Relaxed structures: NbMoN2

One point defect at a time was put into NbMoN2: N vacancy (next to 4 Mo and 2 Nb); N interstitial. The perfect cell has 32 atoms. Its lattice was held, and the atoms relaxed.

NbMoN2 (Pmma), relaxed in r2SCAN+SOC:
{"group": "Pmma", "cell": {"a": 5.745, "b": 2.908, "c": 4.973}, "sites": [["Mo", "2a", 0, 0, 0], ["N", "2e", 0.25, 0, 0.3338], ["N", "2f", 0.25, 0.5, 0.8377], ["Nb", "2d", 0, 0.5, 0.5]]}

A neutral N vacancy (next to 4 Mo and 2 Nb) in NbMoN2 (Pmma), 32-atom cell, relaxed in r2SCAN:
{"group": "Fmm2", "cell": {"a": 11.49, "b": 11.629, "c": 9.947}, "sites": [["Mo", "16e", 0.1242, 0.1251, 0.994], ["Mo", "16e", 0.1262, 0.1254, 0.494], ["N", "4a", 0, 0, 0.0764], ["N", "8b", 0.25, 0.25, 0.415], ["N", "8c", 0, 0.1242, 0.332], ["N", "8c", 0, 0.1247, 0.8258], ["N", "8c", 0, 0.2484, 0.5763], ["N", "8d", 0.2493, 0, 0.9148], ["N", "16e", 0.2495, 0.1254, 0.6617], ["Nb", "8d", 0.1243, 0, 0.2449], ["Nb", "8d", 0.1276, 0, 0.749], ["Nb", "16e", 0.1248, 0.2491, 0.2467]]}

A neutral N vacancy (next to 4 Mo and 2 Nb) in NbMoN2 (Pmma), 32-atom cell, relaxed in PBEsol:
{"group": "Fmm2", "cell": {"a": 11.427, "b": 11.53, "c": 9.895}, "sites": [["Mo", "16e", 0.1243, 0.1249, 0.9945], ["Mo", "16e", 0.1263, 0.1261, 0.4941], ["N", "4a", 0, 0, 0.0765], ["N", "8b", 0.25, 0.25, 0.4148], ["N", "8c", 0, 0.1242, 0.3329], ["N", "8c", 0, 0.1248, 0.8272], ["N", "8c", 0, 0.2484, 0.576], ["N", "8d", 0.2497, 0, 0.9148], ["N", "16e", 0.2495, 0.1252, 0.6606], ["Nb", "8d", 0.1244, 0, 0.2451], ["Nb", "8d", 0.1273, 0, 0.7486], ["Nb", "16e", 0.1248, 0.2495, 0.2464]]}

A neutral N vacancy (next to 4 Mo and 2 Nb) in NbMoN2 (Pmma), 32-atom cell, relaxed in r2SCAN+SOC:
{"group": "Fmm2", "cell": {"a": 11.491, "b": 11.63, "c": 9.947}, "sites": [["Mo", "16e", 0.1242, 0.1251, 0.9939], ["Mo", "16e", 0.1262, 0.1254, 0.494], ["N", "4a", 0, 0, 0.0764], ["N", "8b", 0.25, 0.25, 0.415], ["N", "8c", 0, 0.1242, 0.3319], ["N", "8c", 0, 0.1247, 0.8258], ["N", "8c", 0, 0.2484, 0.5763], ["N", "8d", 0.2493, 0, 0.9149], ["N", "16e", 0.2495, 0.1254, 0.6617], ["Nb", "8d", 0.1243, 0, 0.2449], ["Nb", "8d", 0.1276, 0, 0.749], ["Nb", "16e", 0.1248, 0.2491, 0.2467]]}

A neutral N interstitial in NbMoN2 (Pmma), 32-atom cell, relaxed in r2SCAN:
{"group": "Fmm2", "cell": {"a": 11.49, "b": 11.629, "c": 9.947}, "sites": [["Mo", "16e", 0.1254, 0.1252, 0.9937], ["Mo", "16e", 0.1291, 0.1379, 0.4818], ["N", "4a", 0, 0, 0.0737], ["N", "8b", 0.25, 0.25, 0.4071], ["N", "8c", 0, 0.1231, 0.3262], ["N", "8c", 0, 0.1253, 0.8243], ["N", "8c", 0, 0.2482, 0.573], ["N", "8d", 0.0586, 0, 0.5762], ["N", "8d", 0.2441, 0, 0.4179], ["N", "16e", 0.2482, 0.1262, 0.6606], ["Nb", "8d", 0.1248, 0, 0.2406], ["Nb", "8d", 0.1306, 0, 0.7638], ["Nb", "16e", 0.1249, 0.2471, 0.2432]]}

A neutral N interstitial in NbMoN2 (Pmma), 32-atom cell, relaxed in PBEsol:
{"group": "Fmm2", "cell": {"a": 11.427, "b": 11.53, "c": 9.895}, "sites": [["Mo", "16e", 0.1251, 0.1248, 0.9939], ["Mo", "16e", 0.1292, 0.138, 0.4839], ["N", "4a", 0, 0, 0.0745], ["N", "8b", 0.25, 0.25, 0.4059], ["N", "8c", 0, 0.1243, 0.3276], ["N", "8c", 0, 0.1249, 0.8255], ["N", "8c", 0, 0.2491, 0.5732], ["N", "8d", 0.0582, 0, 0.5749], ["N", "8d", 0.2448, 0, 0.4182], ["N", "16e", 0.2493, 0.126, 0.6591], ["Nb", "8d", 0.1245, 0, 0.2421], ["Nb", "8d", 0.1312, 0, 0.7613], ["Nb", "16e", 0.1248, 0.2483, 0.2425]]}

A neutral N interstitial in NbMoN2 (Pmma), 32-atom cell, relaxed in r2SCAN+SOC:
{"group": "Fmm2", "cell": {"a": 11.491, "b": 11.63, "c": 9.947}, "sites": [["Mo", "16e", 0.1254, 0.1252, 0.9937], ["Mo", "16e", 0.1291, 0.1379, 0.4818], ["N", "4a", 0, 0, 0.0737], ["N", "8b", 0.25, 0.25, 0.407], ["N", "8c", 0, 0.1231, 0.3262], ["N", "8c", 0, 0.1253, 0.8243], ["N", "8c", 0, 0.2481, 0.573], ["N", "8d", 0.0586, 0, 0.5762], ["N", "8d", 0.2441, 0, 0.4179], ["N", "16e", 0.2482, 0.1262, 0.6606], ["Nb", "8d", 0.1248, 0, 0.2406], ["Nb", "8d", 0.1306, 0, 0.7638], ["Nb", "16e", 0.1249, 0.2472, 0.2432]]}
